Relaxed structures: Ca2SiO4

Biaxial strain was applied to Ca2SiO4 in the (100) plane. Positive strain is tensile. The atoms and the rest of the lattice relaxed, so that the only stress is the imposed one.

Ca2SiO4 (I4/mmm), relaxed in SOGGA (VASP):
{"group": "I4/mmm", "cell": {"a": 3.563, "c": 11.591}, "sites": [["Ca", "4e", 0, 0, 0.3537], ["O", "4c", 0, 0.5, 0], ["O", "4e", 0, 0, 0.1561], ["Si", "2a", 0, 0, 0]]}

Ca2SiO4 (I4/mmm), +1% biaxial strain in the (100) plane, relaxed in HSE06 (VASP):
{"group": "Immm", "cell": {"a": 3.544, "b": 3.605, "c": 11.767}, "sites": [["Ca", "4i", 0, 0, 0.3542], ["O", "2b", 0, 0.5, 0.5], ["O", "2d", 0, 0.5, 0], ["O", "4i", 0, 0, 0.1541], ["Si", "2a", 0, 0, 0]]}

Ca2SiO4 (I4/mmm), +1% biaxial strain in the (100) plane, relaxed in PBEsol (Quantum ESPRESSO):
{"group": "Immm", "cell": {"a": 3.542, "b": 3.602, "c": 11.698}, "sites": [["Ca", "4i", 0, 0, 0.3538], ["O", "2b", 0, 0.5, 0.5], ["O", "2d", 0, 0.5, 0], ["O", "4i", 0, 0, 0.1556], ["Si", "2a", 0, 0, 0]]}

Ca2SiO4 (I4/mmm), +1% biaxial strain in the (100) plane, relaxed in r2SCAN (VASP):
{"group": "Immm", "cell": {"a": 3.545, "b": 3.606, "c": 11.796}, "sites": [["Ca", "4i", 0, 0, 0.3539], ["O", "2b", 0, 0.5, 0.5], ["O", "2d", 0, 0.5, 0], ["O", "4i", 0, 0, 0.1544], ["Si", "2a", 0, 0, 0]]}

Ca2SiO4 (I4/mmm), +1% biaxial strain in the (100) plane, relaxed in SOGGA (VASP):
{"group": "Immm", "cell": {"a": 3.539, "b": 3.599, "c": 11.707}, "sites": [["Ca", "4i", 0, 0, 0.3538], ["O", "2b", 0, 0.5, 0.5], ["O", "2d", 0, 0.5, 0], ["O", "4i", 0, 0, 0.1555], ["Si", "2a", 0, 0, 0]]}

Ca2SiO4 (I4/mmm), +2% biaxial strain in the (100) plane, relaxed in HSE06 (VASP):
{"group": "Immm", "cell": {"a": 3.522, "b": 3.64, "c": 11.883}, "sites": [["Ca", "4i", 0, 0, 0.3546], ["O", "2b", 0, 0.5, 0.5], ["O", "2d", 0, 0.5, 0], ["O", "4i", 0, 0, 0.1534], ["Si", "2a", 0, 0, 0]]}

Ca2SiO4 (I4/mmm), +2% biaxial strain in the (100) plane, relaxed in PBEsol (Quantum ESPRESSO):
{"group": "Immm", "cell": {"a": 3.52, "b": 3.638, "c": 11.813}, "sites": [["Ca", "4i", 0, 0, 0.354], ["O", "2b", 0, 0.5, 0.5], ["O", "2d", 0, 0.5, 0], ["O", "4i", 0, 0, 0.1549], ["Si", "2a", 0, 0, 0]]}

Ca2SiO4 (I4/mmm), +2% biaxial strain in the (100) plane, relaxed in r2SCAN (VASP):
{"group": "Immm", "cell": {"a": 3.522, "b": 3.642, "c": 11.913}, "sites": [["Ca", "4i", 0, 0, 0.3541], ["O", "2b", 0, 0.5, 0.5], ["O", "2d", 0, 0.5, 0], ["O", "4i", 0, 0, 0.1538], ["Si", "2a", 0, 0, 0]]}

Ca2SiO4 (I4/mmm), +2% biaxial strain in the (100) plane, relaxed in SOGGA (VASP):
{"group": "Immm", "cell": {"a": 3.518, "b": 3.634, "c": 11.823}, "sites": [["Ca", "4i", 0, 0, 0.3541], ["O", "2b", 0, 0.5, 0.5], ["O", "2d", 0, 0.5, 0], ["O", "4i", 0, 0, 0.1548], ["Si", "2a", 0, 0, 0]]}

Ca2SiO4 (I4/mmm), +3% biaxial strain in the (100) plane, relaxed in HSE06 (VASP):
{"group": "Immm", "cell": {"a": 3.501, "b": 3.676, "c": 12.0}, "sites": [["Ca", "4i", 0, 0, 0.355], ["O", "2b", 0, 0.5, 0.5], ["O", "2d", 0, 0.5, 0], ["O", "4i", 0, 0, 0.1525], ["Si", "2a", 0, 0, 0]]}

Ca2SiO4 (I4/mmm), +3% biaxial strain in the (100) plane, relaxed in PBEsol (Quantum ESPRESSO):
{"group": "Immm", "cell": {"a": 3.5, "b": 3.674, "c": 11.929}, "sites": [["Ca", "4i", 0, 0, 0.3543], ["O", "2b", 0, 0.5, 0.5], ["O", "2d", 0, 0.5, 0], ["O", "4i", 0, 0, 0.1541], ["Si", "2a", 0, 0, 0]]}

Ca2SiO4 (I4/mmm), +3% biaxial strain in the (100) plane, relaxed in r2SCAN (VASP):
{"group": "Immm", "cell": {"a": 3.501, "b": 3.677, "c": 12.03}, "sites": [["Ca", "4i", 0, 0, 0.3545], ["O", "2b", 0, 0.5, 0.5], ["O", "2d", 0, 0.5, 0], ["O", "4i", 0, 0, 0.153], ["Si", "2a", 0, 0, 0]]}

Ca2SiO4 (I4/mmm), +3% biaxial strain in the (100) plane, relaxed in SOGGA (VASP):
{"group": "Immm", "cell": {"a": 3.497, "b": 3.67, "c": 11.939}, "sites": [["Ca", "4i", 0, 0, 0.3544], ["O", "2b", 0, 0.5, 0.5], ["O", "2d", 0, 0.5, 0], ["O", "4i", 0, 0, 0.154], ["Si", "2a", 0, 0, 0]]}

Ca2SiO4 (I4/mmm), +3% biaxial strain in the (100) plane, other dimensions held, relaxed in HSE06 (VASP):
{"group": "Immm", "cell": {"a": 3.569, "b": 3.676, "c": 12.0}, "sites": [["Ca", "4i", 0, 0, 0.3558], ["O", "2b", 0, 0.5, 0.5], ["O", "2d", 0, 0.5, 0], ["O", "4i", 0, 0, 0.1519], ["Si", "2a", 0, 0, 0]]}

Ca2SiO4 (I4/mmm), +3% biaxial strain in the (100) plane, other dimensions held, relaxed in PBEsol (Quantum ESPRESSO):
{"group": "Immm", "cell": {"a": 3.567, "b": 3.674, "c": 11.929}, "sites": [["Ca", "4i", 0, 0, 0.355], ["O", "2b", 0, 0.5, 0.5], ["O", "2d", 0, 0.5, 0], ["O", "4i", 0, 0, 0.1535], ["Si", "2a", 0, 0, 0]]}

Ca2SiO4 (I4/mmm), +3% biaxial strain in the (100) plane, other dimensions held, relaxed in r2SCAN (VASP):
{"group": "Immm", "cell": {"a": 3.57, "b": 3.677, "c": 12.03}, "sites": [["Ca", "4i", 0, 0, 0.3553], ["O", "2b", 0, 0.5, 0.5], ["O", "2d", 0, 0.5, 0], ["O", "4i", 0, 0, 0.1523], ["Si", "2a", 0, 0, 0]]}

Ca2SiO4 (I4/mmm), +3% biaxial strain in the (100) plane, other dimensions held, relaxed in SOGGA (VASP):
{"group": "Immm", "cell": {"a": 3.563, "b": 3.67, "c": 11.939}, "sites": [["Ca", "4i", 0, 0, 0.3551], ["O", "2b", 0, 0.5, 0.5], ["O", "2d", 0, 0.5, 0], ["O", "4i", 0, 0, 0.1534], ["Si", "2a", 0, 0, 0]]}
